Crystal record: CaHgF4 (Cmmm)

This crystal was built from MgZnF4 (P2/m; itself made from MgF2 by substitution) by replacing Mg by Ca, then replacing Zn by Hg.

GPAW relaxed the cell in PBEsol, with GPAW's PBE PAW data sets, plane waves to 600 eV, Gaussian smearing of 0.02 eV. That geometry also served for the hybrid PBE0 (VASP) and r2SCAN (VASP). A copy was also relaxed with the machine-learned potential SevenNet-l3i5.

Computing times, on virtual CPUs of a shared server
Method | k-points | One run
PBEsol (GPAW) | 5×5×8 | 1.7 min on 2 CPUs
r2SCAN (VASP) | 5×5×8 | not given
PBE0 (VASP) | 3×3×4 | not given
SevenNet-l3i5 | n/a | under 1 s on 1 CPU
One run is the wall time to compute the 6-atom cell from scratch, at fixed geometry with those k-points, plus any analysis of its bands, orbitals and charges, which differs between methods.

Spin-orbit coupling is left out of the properties listed below, though the crystal holds Hg.

data_CaHgF4
_symmetry_space_group_name_H-M 'Cmmm'
_symmetry_Int_Tables_number 65
_cell_length_a 7.296
_cell_length_b 7.396
_cell_length_c 3.62
_cell_angle_alpha 90
_cell_angle_beta 90
_cell_angle_gamma 90
loop_
_atom_site_label
_atom_site_fract_x
_atom_site_fract_y
_atom_site_fract_z
F1 0.1872 0 0.5
F2 0 0.3033 0
Ca1 0 0 0
Hg1 0 0.5 0.5

Ca has 6 F at 2.24 to 2.27 Å; Hg has 6 F at 2.28 to 2.32 Å.

Property | Method and value
Band gap (eV) | PBEsol gives 2.61, PBE0 gives 5.24, r2SCAN gives 3.08
Formation energy (eV/atom) | PBEsol gives −2.642, SevenNet-l3i5 gives −2.678
Volume per atom (Å³) | PBEsol gives 16.28, SevenNet-l3i5 gives 17.14
Bulk modulus (GPa) | SevenNet-l3i5 gives 61
Harmonic-mean electron mass (m_e) | PBEsol gives 0.584, r2SCAN gives 0.611
Highest TO phonon at Γ (cm⁻¹) | PBEsol gives 430, SevenNet-l3i5 gives 408

In PBEsol the gap is nearly direct; the valence edge is mainly F p and Hg d.

At 0 K, PBEsol finds a vibration that is very soft or unstable.